Relaxed structures: InAl3As3Sb

One point defect at a time was put into InAl3As3Sb: As-on-Sb antisite; As interstitial; In interstitial. The perfect cell has 32 atoms. Its lattice was held, and the atoms relaxed.

InAl3As3Sb (R3m), relaxed in r2SCAN (VASP):
{"group": "R3m", "cell": {"a": 4.179, "c": 41.009}, "sites": [["Al", "3a", 0, 0, 0.0009], ["Al", "3a", 0, 0, 0.5019], ["Al", "3a", 0, 0, 0.746], ["As", "3a", 0, 0, 0.061], ["As", "3a", 0, 0, 0.3162], ["As", "3a", 0, 0, 0.5614], ["In", "3a", 0, 0, 0.2517], ["Sb", "3a", 0, 0, 0.811]]}

InAl3As3Sb (R3m), relaxed in PBEsol (VASP):
{"group": "R3m", "cell": {"a": 4.176, "c": 40.935}, "sites": [["Al", "3a", 0, 0, 0.0008], ["Al", "3a", 0, 0, 0.5019], ["Al", "3a", 0, 0, 0.746], ["As", "3a", 0, 0, 0.0611], ["As", "3a", 0, 0, 0.3161], ["As", "3a", 0, 0, 0.5616], ["In", "3a", 0, 0, 0.2517], ["Sb", "3a", 0, 0, 0.8109]]}

InAl3As3Sb (R3m), relaxed in optPBE-vdW (VASP):
{"group": "R3m", "cell": {"a": 4.236, "c": 41.545}, "sites": [["Al", "3a", 0, 0, 0.2538], ["Al", "3a", 0, 0, 0.4985], ["Al", "3a", 0, 0, 0.999], ["As", "3a", 0, 0, 0.4389], ["As", "3a", 0, 0, 0.6836], ["As", "3a", 0, 0, 0.9389], ["In", "3a", 0, 0, 0.7484], ["Sb", "3a", 0, 0, 0.189]]}

InAl3As3Sb (R3m), relaxed in r2SCAN+D3(BJ) (VASP):
{"group": "R3m", "cell": {"a": 4.16, "c": 40.825}, "sites": [["Al", "3a", 0, 0, 0.0008], ["Al", "3a", 0, 0, 0.5019], ["Al", "3a", 0, 0, 0.7459], ["As", "3a", 0, 0, 0.061], ["As", "3a", 0, 0, 0.3163], ["As", "3a", 0, 0, 0.5614], ["In", "3a", 0, 0, 0.2517], ["Sb", "3a", 0, 0, 0.8109]]}

A neutral As-on-Sb antisite in InAl3As3Sb (R3m), 32-atom cell, relaxed in r2SCAN (VASP):
{"group": "R3m", "cell": {"a": 8.359, "c": 41.009}, "sites": [["Al", "3a", 0, 0, 0.0012], ["Al", "3a", 0, 0, 0.5019], ["Al", "3a", 0, 0, 0.7493], ["Al", "9b", 0.0156, 0.5078, 0.5003], ["Al", "9b", 0.167, 0.334, 0.3346], ["Al", "9b", 0.1671, 0.3342, 0.0797], ["As", "3a", 0, 0, 0.0613], ["As", "3a", 0, 0, 0.3156], ["As", "3a", 0, 0, 0.5616], ["As", "3a", 0, 0, 0.8111], ["As", "9b", 0.0035, 0.5017, 0.5603], ["As", "9b", 0.1668, 0.3335, 0.6497], ["As", "9b", 0.1678, 0.3356, 0.3951], ["In", "3a", 0, 0, 0.2499], ["In", "9b", 0.1669, 0.3339, 0.585], ["Sb", "9b", 0.0007, 0.5004, 0.8113]]}

A neutral As-on-Sb antisite in InAl3As3Sb (R3m), 32-atom cell, relaxed in PBEsol (VASP):
{"group": "R3m", "cell": {"a": 8.353, "c": 40.935}, "sites": [["Al", "3a", 0, 0, 0.0011], ["Al", "3a", 0, 0, 0.5019], ["Al", "3a", 0, 0, 0.7493], ["Al", "9b", 0.0155, 0.5078, 0.5004], ["Al", "9b", 0.167, 0.334, 0.3345], ["Al", "9b", 0.1671, 0.3342, 0.0796], ["As", "3a", 0, 0, 0.0614], ["As", "3a", 0, 0, 0.3155], ["As", "3a", 0, 0, 0.5617], ["As", "3a", 0, 0, 0.811], ["As", "9b", 0.0034, 0.5017, 0.5605], ["As", "9b", 0.1668, 0.3336, 0.6496], ["As", "9b", 0.1678, 0.3357, 0.3952], ["In", "3a", 0, 0, 0.25], ["In", "9b", 0.167, 0.3339, 0.5851], ["Sb", "9b", 0.0009, 0.5005, 0.8113]]}

A neutral As-on-Sb antisite in InAl3As3Sb (R3m), 32-atom cell, relaxed in optPBE-vdW (VASP):
{"group": "R3m", "cell": {"a": 8.471, "c": 41.545}, "sites": [["Al", "3a", 0, 0, 0.2506], ["Al", "3a", 0, 0, 0.4984], ["Al", "3a", 0, 0, 0.9986], ["Al", "9b", 0.0008, 0.5004, 0.9986], ["Al", "9b", 0.0008, 0.5004, 0.2535], ["Al", "9b", 0.1742, 0.3483, 0.8332], ["As", "3a", 0, 0, 0.1889], ["As", "3a", 0, 0, 0.4388], ["As", "3a", 0, 0, 0.6841], ["As", "3a", 0, 0, 0.9385], ["As", "9b", 0.0002, 0.5001, 0.6835], ["As", "9b", 0.0021, 0.5011, 0.9381], ["As", "9b", 0.1684, 0.3368, 0.7733], ["In", "3a", 0, 0, 0.75], ["In", "9b", 0.0005, 0.5002, 0.7483], ["Sb", "9b", 0.167, 0.334, 0.5221]]}

A neutral As interstitial in InAl3As3Sb (R3m), 32-atom cell, relaxed in r2SCAN (VASP):
33
Lattice="-4.1795 -7.2391 0 -8.359 0 0 4.1795 2.413 -13.6697" pbc="T T T"
Al -1.984 -1.276 -13.643
Al 0.087 2.32 -13.615
Al -4.084 2.352 -13.644
As -6.167 -1.39 -11.273
As -4.042 -4.989 -11.176
As -8.277 -4.924 -11.185
As -1.959 -1.28 -11.19
Al -4.122 -0.138 -10.572
Al -2.01 -3.695 -10.529
Al -6.134 -3.839 -10.425
Al 0.191 -0.174 -10.399
As -1.859 1.421 -8.306
Sb -2.092 -3.742 -7.871
Sb -6.142 -2.916 -7.908
Sb -4.142 -0.169 -7.904
Sb 0.136 -0.277 -7.715
Al -6.164 1.147 -6.758
Al -3.937 -2.452 -6.614
Al -8.409 -2.828 -6.541
Al -7.261 -5.207 -6.312
As -6.189 -6.051 -4.296
As -10.307 -6.039 -4.316
As -8.342 -2.447 -4.161
As -4.106 -2.441 -4.224
In -4.078 -4.894 -3.359
In -6.226 -1.202 -3.347
In -2.047 -1.188 -3.275
In -8.234 -4.87 -3.193
As -4.091 -4.9 -0.732
As -6.18 -1.274 -0.707
As -2.003 -1.261 -0.668
As -8.274 -4.907 -0.601
Al -10.377 -3.687 -0.01

A neutral As interstitial in InAl3As3Sb (R3m), 32-atom cell, relaxed in PBEsol (VASP):
33
Lattice="-4.1765 -7.2339 0 -8.3529 0 0 4.1765 2.4113 -13.645" pbc="T T T"
Al -1.976 -1.269 -13.618
Al -4.075 2.348 -13.614
Al 0.084 2.317 -13.591
As -8.277 -4.92 -11.153
As -6.163 -1.406 -11.244
As -1.95 -1.262 -11.161
As -4.041 -4.991 -11.147
Al -4.121 -0.137 -10.556
Al -2.014 -3.679 -10.536
Al -6.134 -3.845 -10.399
Al 0.197 -0.173 -10.36
As -1.901 1.439 -8.332
Sb -2.09 -3.752 -7.877
Sb -6.156 -2.896 -7.873
Sb -4.139 -0.219 -7.885
Sb 0.115 -0.215 -7.677
Al -6.123 1.144 -6.733
Al -3.931 -2.5 -6.564
Al -8.452 -2.723 -6.542
Al -7.353 -5.179 -6.325
As -6.138 -6.081 -4.378
As -10.262 -6.016 -4.291
As -4.102 -2.446 -4.174
As -8.331 -2.48 -4.142
In -4.069 -4.909 -3.355
In -6.232 -1.191 -3.357
In -2.032 -1.189 -3.265
In -8.147 -4.911 -3.184
As -4.089 -4.903 -0.733
As -6.176 -1.272 -0.718
As -1.998 -1.256 -0.662
As -8.26 -4.902 -0.594
Al -10.372 -3.684 -0.019

A neutral As interstitial in InAl3As3Sb (R3m), 32-atom cell, relaxed in optPBE-vdW (VASP):
33
Lattice="-4.2356 -7.3362 0 -8.4712 0 0 4.2356 2.4454 -13.8485" pbc="T T T"
Al -2.012 -1.279 -13.812
Al -4.129 2.396 -13.814
Al 0.093 2.358 -13.783
As -6.236 -1.349 -11.421
As -8.373 -4.956 -11.323
As -4.093 -5.034 -11.312
As -1.98 -1.276 -11.326
Al -2.03 -3.722 -10.659
Al -4.153 -0.1 -10.68
Al -6.203 -3.807 -10.615
Al 0.191 -0.157 -10.506
As -1.918 1.421 -8.458
Sb -2.109 -3.819 -7.967
Sb -6.201 -2.988 -8.029
Sb -4.278 -0.174 -7.978
Sb 0.044 -0.339 -7.804
Al -6.38 1.117 -6.872
Al -3.971 -2.493 -6.71
Al -8.49 -2.968 -6.61
Al -7.336 -5.329 -6.4
As -6.233 -6.164 -4.367
As -10.416 -6.098 -4.401
As -4.179 -2.484 -4.291
As -8.446 -2.49 -4.217
In -4.107 -4.965 -3.396
In -6.314 -1.192 -3.402
In -2.085 -1.234 -3.319
In -8.29 -4.946 -3.231
As -4.143 -4.952 -0.727
As -6.258 -1.279 -0.715
As -2.022 -1.263 -0.672
As -8.384 -4.967 -0.598
Al -10.512 -3.717 -0.011

A neutral In interstitial in InAl3As3Sb (R3m), 32-atom cell, relaxed in r2SCAN (VASP):
{"group": "R3m", "cell": {"a": 8.359, "c": 41.009}, "sites": [["Al", "3a", 0, 0, 0.006], ["Al", "3a", 0, 0, 0.244], ["Al", "3a", 0, 0, 0.499], ["Al", "9b", 0.0004, 0.5002, 0.5], ["Al", "9b", 0.0087, 0.5043, 0.0031], ["Al", "9b", 0.0134, 0.5067, 0.2438], ["As", "3a", 0, 0, 0.0644], ["As", "3a", 0, 0, 0.5585], ["As", "3a", 0, 0, 0.8162], ["As", "9b", 0.0007, 0.5004, 0.0621], ["As", "9b", 0.1668, 0.3336, 0.1499], ["As", "9b", 0.17, 0.3399, 0.8932], ["In", "3a", 0, 0, 0.7518], ["In", "3a", 0, 0, 0.9379], ["In", "9b", 0.1682, 0.3363, 0.086], ["Sb", "3a", 0, 0, 0.3093], ["Sb", "9b", 0.011, 0.5055, 0.3121]]}

A neutral In interstitial in InAl3As3Sb (R3m), 32-atom cell, relaxed in PBEsol (VASP):
{"group": "R3m", "cell": {"a": 8.353, "c": 40.935}, "sites": [["Al", "3a", 0, 0, 0.5063], ["Al", "3a", 0, 0, 0.7436], ["Al", "3a", 0, 0, 0.9981], ["Al", "9b", 0.0013, 0.5007, 0.9998], ["Al", "9b", 0.0099, 0.505, 0.5031], ["Al", "9b", 0.0152, 0.5076, 0.7438], ["As", "3a", 0, 0, 0.0578], ["As", "3a", 0, 0, 0.316], ["As", "3a", 0, 0, 0.5649], ["As", "9b", 0.0004, 0.5002, 0.3167], ["As", "9b", 0.0011, 0.5006, 0.5623], ["As", "9b", 0.1688, 0.3375, 0.3935], ["In", "3a", 0, 0, 0.2518], ["In", "3a", 0, 0, 0.4381], ["In", "9b", 0.1682, 0.3364, 0.5863], ["Sb", "3a", 0, 0, 0.8088], ["Sb", "9b", 0.011, 0.5055, 0.812]]}

A neutral In interstitial in InAl3As3Sb (R3m), 32-atom cell, relaxed in optPBE-vdW (VASP):
{"group": "R3m", "cell": {"a": 8.471, "c": 41.545}, "sites": [["Al", "3a", 0, 0, 0.0016], ["Al", "3a", 0, 0, 0.256], ["Al", "3a", 0, 0, 0.4939], ["Al", "9b", 0.0002, 0.5001, 0.0001], ["Al", "9b", 0.1712, 0.3423, 0.8304], ["Al", "9b", 0.1737, 0.3475, 0.5889], ["As", "3a", 0, 0, 0.4356], ["As", "3a", 0, 0, 0.6837], ["As", "3a", 0, 0, 0.9418], ["As", "9b", 0.0063, 0.5032, 0.9401], ["As", "9b", 0.1668, 0.3336, 0.0168], ["As", "9b", 0.1669, 0.3338, 0.7715], ["In", "3a", 0, 0, 0.5624], ["In", "3a", 0, 0, 0.7482], ["In", "9b", 0.0038, 0.5019, 0.7474], ["Sb", "3a", 0, 0, 0.1908], ["Sb", "9b", 0.1721, 0.3442, 0.5209]]}

A neutral In interstitial in InAl3As3Sb (R3m), 32-atom cell, relaxed in r2SCAN+D3(BJ) (VASP):
{"group": "R3m", "cell": {"a": 8.319, "c": 40.825}, "sites": [["Al", "3a", 0, 0, 0.0061], ["Al", "3a", 0, 0, 0.2437], ["Al", "3a", 0, 0, 0.4989], ["Al", "9b", 0.0006, 0.5003, 0.5], ["Al", "9b", 0.0093, 0.5046, 0.0031], ["Al", "9b", 0.0134, 0.5067, 0.2438], ["As", "3a", 0, 0, 0.0645], ["As", "3a", 0, 0, 0.5585], ["As", "3a", 0, 0, 0.8161], ["As", "9b", 0.001, 0.5005, 0.062], ["As", "9b", 0.1667, 0.3335, 0.15], ["As", "9b", 0.1697, 0.3395, 0.8932], ["In", "3a", 0, 0, 0.7518], ["In", "3a", 0, 0, 0.9381], ["In", "9b", 0.1683, 0.3366, 0.0862], ["Sb", "3a", 0, 0, 0.309], ["Sb", "9b", 0.0114, 0.5057, 0.3121]]}
